Relaxed structures: PbZnSSe

In PbZnSSe, every Zn atom was replaced by Be, Mg or Hg. Each began in the structure of PbZnSSe, and the atoms and the lattice relaxed within its symmetry.

PbHgSSe (Pmm2), unstable to distortion according to a learned potential, relaxed in PBE (VASP):
{"group": "Pmm2", "cell": {"a": 4.414, "b": 5.801, "c": 4.412}, "sites": [["Hg", "1a", 0, 0, 0.1103], ["Pb", "1d", 0.5, 0.5, 0.7585], ["S", "1c", 0.5, 0, 0.8283], ["Se", "1b", 0, 0.5, 0.303]]}
